Crystal record: Nb3W3AlSn (R3)

Nb3W3AlSn was built from Nb3V3AlSn (R3) by replacing V by W.

Method
r2SCAN: meta-GGA DFT (our DFT code), gave the structure
HSE06: hybrid DFT (our DFT code), relaxed for itself
PBEsol: plane-wave DFT (our DFT code), relaxed for itself

Computing times, on virtual CPUs of a shared AMD EPYC server
Method | k-points | One run
r2SCAN (our DFT code) | 8×8×8 | 2.1 min on 1 CPU
PBEsol (our DFT code) | 8×8×8 | 62 s on 1 CPU
r2SCAN+rVV10 (VASP) | 8×8×8 | not given
MS-PBEl (VASP) | 8×8×8 | not given
OFR2 (VASP) | 8×8×8 | not given
HSE06 (our DFT code) | 7×7×7 | 80 s on 6 CPUs
One run is the wall time to compute the 8-atom cell from scratch, at fixed geometry with those k-points, plus any analysis of its bands, orbitals and charges, which differs between methods.

The resistivity is only the part that phonons cause in a perfect, ordered crystal, by the Boltzmann equation with harmonic phonons and no thermal expansion. In tests, half of 74 compounds measured 1.1 to 2 times r2SCAN's value, or 1.2 to 2.1 times PBEsol's, in part from their defects. A quarter measured more, carbides often several times as much, and a few about a third less than was computed. Spin-orbit coupling is left out, and can matter with W: in tests with Ta, W, Re, Ir and Pt, leaving it out put the resistivity 4 to 36% low. The mean over directions is the inverse of the mean conductivity, and is near a polycrystal's value. HSE06 tends to make a metal's bands too wide and its moments too large, so a GGA is often nearer to measurement.

Structure
The crystal is trigonal (R3). Its primitive cell in fractional coordinates:
a, b, c = 5.137, 5.137, 5.137 Å; α, β, γ = 89.99°, 89.99°, 89.99°
Al 0.2487 0.2487 0.2487
W 0.2508 0.7465 0.4938
W 0.4938 0.2508 0.7465
W 0.7465 0.4938 0.2508
Nb 0.0026 0.2511 0.7464
Nb 0.7464 0.0026 0.2511
Nb 0.2511 0.7464 0.0026
Sn 0.7499 0.7499 0.7499

Properties
Property | r2SCAN | HSE06 | PBEsol
Formation energy (eV/atom) | −0.077 | −0.097 | −0.079
Volume per atom (Å³) | 16.95 | 16.81 | 16.66
Resistivity from phonons at 300 K (mean over directions), in μΩ cm | n/a | n/a | 99
Bulk modulus (GPa) | n/a | 219 | 218

It has no band gap in r2SCAN, and the states at the Fermi level are mainly Nb d and W d. It has none in HSE06 either.

Stability
At 0 K, r2SCAN finds no imaginary vibration in a supercell of 64 atoms.